YScMn4 (F-43m)

This crystal was derived from YScCo4 (F-43m; itself made from ScIr2 by substitution) by replacing Co by Mn.

How was it computed?
PBEsol: plane-wave DFT (our DFT code), gave the structure
SevenNet-0: machine-learned potential, relaxed for itself
r2SCAN: meta-GGA DFT (our DFT code), relaxed for itself
PBE: plane-wave DFT (GPAW), at the PBEsol geometry

Computing times, on virtual CPUs of a shared Intel Xeon (Granite Rapids) server
Method | k-points | One run
PBEsol (our DFT code) | 10×10×10 | 2.8 min on 1 CPU
PBE (GPAW) | 10×10×10 | not given
r2SCAN (our DFT code) | 10×10×10 | 3.1 min on 1 CPU
SevenNet-0 | n/a | under 1 s on 1 CPU
One run is the wall time to compute the 6-atom cell from scratch, at fixed geometry with those k-points, plus any analysis of its bands, orbitals and charges, which differs between methods.

A machine-learned potential finds that this structure, once disturbed, distorts and gains at least 14 meV per atom. The density of states is a broadened average over interpolated bands, and can be 20% or more from the value at the Fermi level itself. The formation energy's elemental references include antiferromagnetic fcc Mn. The spins were started parallel, and another order may lie lower.

What does the calculation predict?
Property | Method and value
Formation energy (eV/atom) | PBEsol gives 0.001, SevenNet-0 gives 0.002
Spin moment per atom (μB) | PBEsol gives 0.11, r2SCAN gives 2.05, PBE gives 0.01
Volume per atom (Å³) | PBEsol gives 14.22, SevenNet-0 gives 15.01
Bulk modulus (GPa) | SevenNet-0 gives 139
Density of states at E_F (states/eV per atom) | PBEsol gives 1.36, r2SCAN gives 1.51, PBE gives 1.36

It has no band gap in PBEsol, and the states at the Fermi level are mainly Mn d. With 13×13×13 k-points in place of 10×10×10, PBEsol gives a spin moment per atom of 0.14 μB.

What is known of its stability?
At 0 K, SevenNet-0 finds no imaginary vibration in a supercell of 48 atoms.

Where are the atoms?
The crystal is cubic (F-43m). Its primitive cell in extended XYZ format, in Å:
6
Lattice="0 3.4945 3.4945 -3.4945 3.4945 0 -3.4945 0 3.4945" pbc="T T T"
Sc -1.747 1.747 1.747
Mn -4.365 4.365 4.365
Mn -4.365 2.625 2.625
Mn -2.625 4.365 2.625
Mn -2.625 2.625 4.365
Y 0 0 0